Computed properties of Cs3RbF4 (Pm-3m)

This crystal was built from RbF (Fm-3m) by replacing 75% of the Rb by Cs in an ordered pattern.

Method
The geometry is from PBEsol (our DFT code, 420 eV cutoff) under symmetry constraints. Single-point runs followed with the hybrid HSE06@PBE (GPAW). Values from the machine-learned potential PET-MAD-S 1.6 and r2SCAN (our DFT code) follow a separate relaxation.

Computing times, on virtual CPUs of a shared Intel Xeon (Granite Rapids) server
Method | k-points | One run
PBEsol (our DFT code) | 5×5×5 | 19 s on 1 CPU
r2SCAN (our DFT code) | 5×5×5 | 9.9 s on 1 CPU
HSE06@PBE (GPAW) | 3×3×3 | not given
PET-MAD-S 1.6 | n/a | under 1 s on 1 CPU
One run is the wall time to compute the 8-atom cell from scratch, at fixed geometry with those k-points, plus any analysis of its bands, orbitals and charges, which differs between methods.

Properties
Property | PBEsol | HSE06@PBE | PET-MAD-S 1.6 | r2SCAN
Band gap (eV) | 5.27 | 7.36 | n/a | 6.00
Formation energy (eV/atom) | −2.655 | n/a | −2.871 | −2.851
Volume per atom (Å³) | 25.46 | n/a | 26.15 | 26.12
Mean static permittivity | 11.2 | n/a | n/a | 9.8
Bulk modulus (GPa) | 26 | n/a | 25 | 27
Harmonic-mean electron mass (m_e) | 0.422 | n/a | n/a | 0.438
Harmonic-mean hole mass (m_e) | n/a | n/a | n/a | 1.88
Long-wavelength refractive index | 1.54 | n/a | n/a | 1.49
Shear modulus (GPa) | 11 | n/a | 12 | 11

In PBEsol the gap is direct in this ordered cell; the valence edge is mainly F p; the conduction edge is mainly Cs s and Rb s.

Stability
At 0 K, PBEsol finds no imaginary vibration at the zone centre. Its PBEsol energy of mixing from RbF and CsF in the Fm-3m structure is +10 meV/atom.

Structure
The crystal is cubic (Pm-3m). Its primitive cell in POSCAR format:
Cs3RbF4
1.0
0 5.8837 0
0 0 5.8837
5.8837 0 0
F Cs Rb
4 3 1
Direct
0.5 0.5 0.5
0.5 0 0
0 0.5 0
0 0 0.5
0 0 0
0 0.5 0.5
0.5 0.5 0
0.5 0 0.5

Cs has 6 F at 2.94 Å; Rb has 6 F at 2.94 Å.